Relaxed structures: W4GeSi7

In W4GeSi7 at 4 GPa, every Ge atom was replaced by Hf, Ta or Pt. Each began in the structure of W4GeSi7, and the atoms and the lattice relaxed at 4 GPa within its symmetry.

W4HfSi7 (Amm2), at 4 GPa, relaxed in r2SCAN:
{"group": "Amm2", "cell": {"a": 9.127, "b": 4.578, "c": 8.08}, "sites": [["Hf", "2a", 0, 0, 0.3282], ["Si", "2a", 0, 0, 0.6533], ["Si", "2b", 0.5, 0, 0.3366], ["Si", "2b", 0.5, 0, 0.6688], ["Si", "4c", 0.2475, 0, 0.8364], ["Si", "4c", 0.2596, 0, 0.1632], ["W", "2a", 0, 0, 0.0013], ["W", "2b", 0.5, 0, 0.0002], ["W", "4c", 0.2602, 0, 0.5061]]}

W4HfSi7 (Amm2), at 4 GPa, relaxed in PBEsol:
{"group": "Amm2", "cell": {"a": 9.092, "b": 4.559, "c": 8.085}, "sites": [["Hf", "2a", 0, 0, 0.3288], ["Si", "2a", 0, 0, 0.6538], ["Si", "2b", 0.5, 0, 0.3359], ["Si", "2b", 0.5, 0, 0.6693], ["Si", "4c", 0.2475, 0, 0.8358], ["Si", "4c", 0.2589, 0, 0.1636], ["W", "2a", 0, 0, 0.0018], ["W", "2b", 0.5, 0, 0.9999], ["W", "4c", 0.2601, 0, 0.5058]]}

W4TaSi7 (Amm2), at 4 GPa, relaxed in r2SCAN:
{"group": "Amm2", "cell": {"a": 9.108, "b": 4.574, "c": 7.997}, "sites": [["Si", "2a", 0, 0, 0.662], ["Si", "2b", 0.5, 0, 0.3341], ["Si", "2b", 0.5, 0, 0.6665], ["Si", "4c", 0.2478, 0, 0.8338], ["Si", "4c", 0.2568, 0, 0.164], ["Ta", "2a", 0, 0, 0.3343], ["W", "2a", 0, 0, 0.0029], ["W", "2b", 0.5, 0, 0.9992], ["W", "4c", 0.2568, 0, 0.5026]]}

W4TaSi7 (Amm2), at 4 GPa, relaxed in PBEsol:
{"group": "Amm2", "cell": {"a": 9.078, "b": 4.555, "c": 8.01}, "sites": [["Si", "2a", 0, 0, 0.6621], ["Si", "2b", 0.5, 0, 0.3336], ["Si", "2b", 0.5, 0, 0.667], ["Si", "4c", 0.2482, 0, 0.8332], ["Si", "4c", 0.256, 0, 0.1644], ["Ta", "2a", 0, 0, 0.3351], ["W", "2a", 0, 0, 0.0033], ["W", "2b", 0.5, 0, 0.9992], ["W", "4c", 0.2567, 0, 0.5024]]}

W4PtSi7 (Amm2), at 4 GPa, relaxed in r2SCAN:
{"group": "Amm2", "cell": {"a": 9.127, "b": 4.516, "c": 7.933}, "sites": [["Pt", "2a", 0, 0, 0.3168], ["Si", "2a", 0, 0, 0.6594], ["Si", "2b", 0.5, 0, 0.336], ["Si", "2b", 0.5, 0, 0.6715], ["Si", "4c", 0.2482, 0, 0.1694], ["Si", "4c", 0.2507, 0, 0.8375], ["W", "2a", 0, 0, 0.9888], ["W", "2b", 0.5, 0, 0.0038], ["W", "4c", 0.2589, 0, 0.5049]]}

W4PtSi7 (Amm2), at 4 GPa, relaxed in PBEsol:
{"group": "Amm2", "cell": {"a": 9.091, "b": 4.502, "c": 7.944}, "sites": [["Pt", "2a", 0, 0, 0.3172], ["Si", "2a", 0, 0, 0.6598], ["Si", "2b", 0.5, 0, 0.3356], ["Si", "2b", 0.5, 0, 0.6716], ["Si", "4c", 0.2478, 0, 0.1697], ["Si", "4c", 0.2508, 0, 0.837], ["W", "2a", 0, 0, 0.9893], ["W", "2b", 0.5, 0, 0.0036], ["W", "4c", 0.2586, 0, 0.5047]]}
